Relaxed structures: Ba2N6BrCl

In Ba2N6BrCl, every Cl atom was replaced by F or I. Each began in the structure of Ba2N6BrCl, and the atoms and the lattice relaxed within its symmetry.

Ba2N6BrF (Pm), relaxed in PBEsol (VASP):
{"group": "Pm", "cell": {"a": 5.755, "b": 4.214, "c": 7.745, "beta": 92.69}, "sites": [["Ba", "1a", 0.8909, 0, 0.7457], ["Ba", "1b", 0.1597, 0.5, 0.2831], ["Br", "1b", 0.6747, 0.5, 0.4677], ["F", "1a", 0.1437, 0, 0.4879], ["N", "1a", 0.4514, 0, 0.1494], ["N", "1a", 0.6542, 0, 0.1367], ["N", "1a", 0.8588, 0, 0.1221], ["N", "1b", 0.183, 0.5, 0.8707], ["N", "1b", 0.3897, 0.5, 0.8683], ["N", "1b", 0.5937, 0.5, 0.8684]]}

Ba2N6BrF (Pm), relaxed in r2SCAN (VASP):
{"group": "Pm", "cell": {"a": 5.782, "b": 4.277, "c": 7.839, "beta": 92.41}, "sites": [["Ba", "1a", 0.892, 0, 0.7456], ["Ba", "1b", 0.1589, 0.5, 0.2826], ["Br", "1b", 0.6714, 0.5, 0.4701], ["F", "1a", 0.1424, 0, 0.4858], ["N", "1a", 0.452, 0, 0.1469], ["N", "1a", 0.6536, 0, 0.1358], ["N", "1a", 0.857, 0, 0.1223], ["N", "1b", 0.1864, 0.5, 0.8684], ["N", "1b", 0.3919, 0.5, 0.8693], ["N", "1b", 0.5945, 0.5, 0.8733]]}

Ba2N6IBr (Pm), relaxed in PBEsol (VASP):
{"group": "Pm", "cell": {"a": 5.753, "b": 4.515, "c": 8.232, "beta": 100.68}, "sites": [["Ba", "1a", 0.8188, 0, 0.7569], ["Ba", "1b", 0.177, 0.5, 0.2394], ["Br", "1b", 0.7349, 0.5, 0.4436], ["I", "1a", 0.2635, 0, 0.5533], ["N", "1a", 0.453, 0, 0.1411], ["N", "1a", 0.6533, 0, 0.129], ["N", "1a", 0.8558, 0, 0.1149], ["N", "1b", 0.1453, 0.5, 0.885], ["N", "1b", 0.3488, 0.5, 0.874], ["N", "1b", 0.5496, 0.5, 0.8629]]}

Ba2N6IBr (Pm), relaxed in r2SCAN (VASP):
{"group": "Pm", "cell": {"a": 5.813, "b": 4.605, "c": 8.331, "beta": 100.67}, "sites": [["Ba", "1a", 0.8186, 0, 0.7578], ["Ba", "1b", 0.1777, 0.5, 0.2394], ["Br", "1b", 0.7342, 0.5, 0.4418], ["I", "1a", 0.2633, 0, 0.554], ["N", "1a", 0.4547, 0, 0.1369], ["N", "1a", 0.6531, 0, 0.1266], ["N", "1a", 0.8536, 0, 0.114], ["N", "1b", 0.1478, 0.5, 0.8861], ["N", "1b", 0.3491, 0.5, 0.8763], ["N", "1b", 0.5479, 0.5, 0.867]]}
